Relaxed structures: Ga2AlBAs4

In Ga2AlBAs4, every As atom was replaced by P or Sb. Each began in the structure of Ga2AlBAs4, and the atoms and the lattice relaxed within its symmetry.

Ga2AlBAs4 (R3m), relaxed in r2SCAN:
{"group": "R3m", "cell": {"a": 3.865, "c": 38.106}, "sites": [["Al", "3a", 0, 0, 0.2502], ["As", "3a", 0, 0, 0.186], ["As", "3a", 0, 0, 0.4317], ["As", "3a", 0, 0, 0.6939], ["As", "3a", 0, 0, 0.9402], ["B", "3a", 0, 0, 0.7481], ["Ga", "3a", 0, 0, 0.004], ["Ga", "3a", 0, 0, 0.4959]]}

Ga2AlBP4 (R3m), relaxed in r2SCAN:
{"group": "R3m", "cell": {"a": 3.709, "c": 36.645}, "sites": [["Al", "3a", 0, 0, 0.2501], ["B", "3a", 0, 0, 0.748], ["Ga", "3a", 0, 0, 0.0044], ["Ga", "3a", 0, 0, 0.4955], ["P", "3a", 0, 0, 0.1857], ["P", "3a", 0, 0, 0.4313], ["P", "3a", 0, 0, 0.6945], ["P", "3a", 0, 0, 0.9405]]}

Ga2AlBSb4 (R3m), relaxed in r2SCAN:
{"group": "R3m", "cell": {"a": 4.196, "c": 41.412}, "sites": [["Al", "3a", 0, 0, 0.25], ["B", "3a", 0, 0, 0.7487], ["Ga", "3a", 0, 0, 0.004], ["Ga", "3a", 0, 0, 0.4958], ["Sb", "3a", 0, 0, 0.1857], ["Sb", "3a", 0, 0, 0.432], ["Sb", "3a", 0, 0, 0.6936], ["Sb", "3a", 0, 0, 0.9403]]}

Ga2AlBP4 (R3m), held on the lattice of Ga2AlBAs4, relaxed in r2SCAN:
{"group": "R3m", "cell": {"a": 3.865, "c": 38.106}, "sites": [["Al", "3a", 0, 0, 0.7495], ["B", "3a", 0, 0, 0.253], ["Ga", "3a", 0, 0, 0.5041], ["Ga", "3a", 0, 0, 0.9953], ["P", "3a", 0, 0, 0.0597], ["P", "3a", 0, 0, 0.3056], ["P", "3a", 0, 0, 0.5686], ["P", "3a", 0, 0, 0.8142]]}

Ga2AlBP4 (R3m), held on the lattice of Ga2AlBAs4, relaxed in PBEsol:
{"group": "R3m", "cell": {"a": 3.852, "c": 38.09}, "sites": [["Al", "3a", 0, 0, 0.7496], ["B", "3a", 0, 0, 0.2528], ["Ga", "3a", 0, 0, 0.5043], ["Ga", "3a", 0, 0, 0.9952], ["P", "3a", 0, 0, 0.0595], ["P", "3a", 0, 0, 0.3053], ["P", "3a", 0, 0, 0.5689], ["P", "3a", 0, 0, 0.8144]]}
